Relaxed structures: CdI2

Biaxial strain was applied to CdI2 in the (0001) plane. Positive strain is tensile. The atoms and the rest of the lattice relaxed, so that the only stress is the imposed one.

CdI2 (P-3m1), relaxed in PBE+D3(BJ) (Quantum ESPRESSO):
{"group": "P-3m1", "cell": {"a": 4.241, "c": 20.505}, "sites": [["Cd", "1a", 0, 0, 0], ["Cd", "2d", "1/3", "2/3", 0.6672], ["I", "2c", 0, 0, 0.2485], ["I", "2d", "1/3", "2/3", 0.0844], ["I", "2d", "1/3", "2/3", 0.4172]]}

CdI2 (P-3m1), -3% biaxial strain in the (0001) plane, relaxed in PBE+D3(BJ) (Quantum ESPRESSO):
{"group": "P-3m1", "cell": {"a": 4.114, "c": 20.966}, "sites": [["Cd", "1a", 0, 0, 0], ["Cd", "2d", "1/3", "2/3", 0.6671], ["I", "2c", 0, 0, 0.2477], ["I", "2d", "1/3", "2/3", 0.0852], ["I", "2d", "1/3", "2/3", 0.4181]]}

CdI2 (P-3m1), -1.5% biaxial strain in the (0001) plane, relaxed in PBE+D3(BJ) (Quantum ESPRESSO):
{"group": "P-3m1", "cell": {"a": 4.177, "c": 20.735}, "sites": [["Cd", "1a", 0, 0, 0], ["Cd", "2d", "1/3", "2/3", 0.6671], ["I", "2c", 0, 0, 0.2481], ["I", "2d", "1/3", "2/3", 0.0848], ["I", "2d", "1/3", "2/3", 0.4177]]}

CdI2 (P-3m1), +1.5% biaxial strain in the (0001) plane, relaxed in PBE+D3(BJ) (Quantum ESPRESSO):
{"group": "P-3m1", "cell": {"a": 4.305, "c": 20.261}, "sites": [["Cd", "1a", 0, 0, 0], ["Cd", "2d", "1/3", "2/3", 0.6672], ["I", "2c", 0, 0, 0.2488], ["I", "2d", "1/3", "2/3", 0.084], ["I", "2d", "1/3", "2/3", 0.4168]]}

CdI2 (P-3m1), +3% biaxial strain in the (0001) plane, relaxed in PBE+D3(BJ) (Quantum ESPRESSO):
{"group": "P-3m1", "cell": {"a": 4.368, "c": 20.026}, "sites": [["Cd", "1a", 0, 0, 0], ["Cd", "2d", "1/3", "2/3", 0.6673], ["I", "2c", 0, 0, 0.2492], ["I", "2d", "1/3", "2/3", 0.0836], ["I", "2d", "1/3", "2/3", 0.4163]]}

CdI2 (P-3m1), +3% biaxial strain in the (0001) plane, other dimensions held, relaxed in PBE+D3(BJ) (Quantum ESPRESSO):
{"group": "P-3m1", "cell": {"a": 4.368, "c": 20.506}, "sites": [["Cd", "1a", 0, 0, 0], ["Cd", "2d", "1/3", "2/3", 0.6672], ["I", "2c", 0, 0, 0.2508], ["I", "2d", "1/3", "2/3", 0.0821], ["I", "2d", "1/3", "2/3", 0.4149]]}
